Relaxed structures: Ge3Si3N8

In Ge3Si3N8, one Ge atom in 6 (site 1 of 3) was replaced by Al, Ga or In. All runs used one cell of 28 atoms, in which the atoms and the lattice relaxed.

Ge3Si3N8 (Cc), relaxed in PBE:
{"group": "Cc", "cell": {"a": 8.085, "b": 13.936, "c": 5.818, "beta": 90.11}, "sites": [["Ge", "4a", 0.0297, 0.4557, 0.312], ["Ge", "4a", 0.2087, 0.0442, 0.5086], ["Ge", "4a", 0.3341, 0.4167, 0.0115], ["N", "4a", 0.1355, 0.4777, 0.0382], ["N", "4a", 0.151, 0.1971, 0.0293], ["N", "4a", 0.2122, 0.1778, 0.5358], ["N", "4a", 0.321, 0.003, 0.2574], ["N", "4a", 0.3358, 0.3387, 0.2758], ["N", "4a", 0.3484, 0.338, 0.7574], ["N", "4a", 0.4956, 0.1737, 0.8553], ["N", "4a", 0.4995, 0.4915, 0.5072], ["Si", "4a", 0.1718, 0.2558, 0.3025], ["Si", "4a", 0.2955, 0.2174, 0.8025], ["Si", "4a", 0.4612, 0.368, 0.5102]]}

Al substituting for Ge (site 1 of 3) in Ge3Si3N8 (Cc), 1 in 6, spin-polarized, relaxed in PBE:
28
Lattice="-0.0099 0.001 5.7942 4.0645 -7.0007 -0.0079 4.044 6.9889 -0.0057" pbc="T T T"
N 4.047 -6.875 0.035
Si 3.733 -5.11 0.045
Ge 6.74 -1.178 0.052
Ge 1.683 -0.633 0.055
N 5.299 -4.241 0.158
N 1.711 -2.486 0.211
N 5.129 -0.344 0.2
N 2.852 -4.722 1.484
N 2.588 0.025 1.499
N 6.781 -2.265 1.586
Si 5.452 -3.42 1.745
Si 2.401 -3.067 1.75
Ge 4.284 -0.624 1.811
N 4.021 -2.439 2.053
Ge 1.668 0.622 2.948
Si 3.751 5.137 2.949
N 4.031 6.863 2.931
Al 6.751 1.168 2.951
N 5.142 0.307 3.097
N 1.727 2.487 3.098
N 5.274 4.216 3.06
N 2.571 -0.01 4.406
N 2.826 4.72 4.386
N 6.773 2.26 4.482
Si 2.4 3.036 4.647
Si 5.462 3.395 4.644
Ge 4.289 0.605 4.677
N 4.019 2.418 4.949

In substituting for Ge (site 1 of 3) in Ge3Si3N8 (Cc), 1 in 6, spin-polarized, relaxed in PBE:
28
Lattice="-0.0216 -0.0038 5.8466 4.1374 -7.0788 -0.0102 4.0832 7.0473 -0.0195" pbc="T T T"
N 4.082 -6.903 0.019
Si 3.842 -5.116 0.006
Ge 6.835 -1.2 0.044
Ge 1.642 -0.598 0.077
N 5.426 -4.295 0.153
N 1.676 -2.453 0.21
N 5.219 -0.342 0.245
N 2.855 -4.682 1.339
N 2.629 -0.003 1.507
N 6.864 -2.295 1.602
Si 2.411 -3.062 1.719
Si 5.544 -3.469 1.75
Ge 4.307 -0.697 1.815
N 4.07 -2.515 2.024
N 0.143 -0.26 2.938
In 6.835 1.1 2.922
Ge 1.753 0.607 2.982
Si 3.82 5.118 2.956
N 1.748 2.498 3.117
N 5.331 4.185 3.051
N 5.055 0.15 3.204
N 2.886 4.743 4.428
N 2.561 0.036 4.515
N 2.808 -4.628 4.572
Si 2.45 3.048 4.68
Si 5.509 3.447 4.684
Ge 4.291 0.582 4.785
N 4.081 2.425 4.975
